Trigonal Hf5NbC4 from first principles

Hf5NbC4 was modelled from Ti5VC4 (P-3m1; itself made from Ti3C2 by substitution) by replacing Ti by Hf, then replacing V by Nb.

Method
PBEsol: plane-wave DFT (VASP), gave the structure
MACE-MPA-0: machine-learned potential, relaxed for itself

Computing times, on virtual CPUs of a shared server
Method | k-points | One run
PBEsol (VASP) | 11×11×2 | 3 min on 1 CPU
r2SCAN (VASP) | 11×11×2 | 6.8 min on 2 CPUs
MACE-MPA-0 | n/a | under 1 s on 1 CPU
One run is the wall time to compute the 10-atom cell from scratch, at fixed geometry with those k-points, plus any analysis of its bands, orbitals and charges, which differs between methods.

A machine-learned potential finds that this structure, once disturbed, distorts and gains at least 76 meV per atom. The density of states is a broadened average over interpolated bands, and can be 20% or more from the value at the Fermi level itself. The formation energy's elemental references include diamond-cubic C. A review of the runs doubts the density of states, as the k-mesh, or the interpolation on it, may be too coarse.

Properties
Method | Formation energy (eV/atom) | Volume per atom (Å³) | Density of states at E_F (states/eV per atom)
PBEsol | −0.735 | 14.53 | 0.33
MACE-MPA-0 | −0.681 | 14.95 | n/a

It has no band gap in PBEsol, and the states at the Fermi level are mainly Hf d.

Stability
At 0 K, MACE-MPA-0 finds it unstable against strain.

Structure
The crystal is trigonal, P-3m1 (No. 164), with a = 3.231 Å, c = 16.077 Å. Its sites are C 2d (1/3, 2/3, 0.0857), 2d (1/3, 2/3, 0.4190); Hf 2d (2/3, 1/3, 0.1575), 2d (2/3, 1/3, 0.3475), 1a (0, 0, 0); Nb 1b (0, 0, 1/2).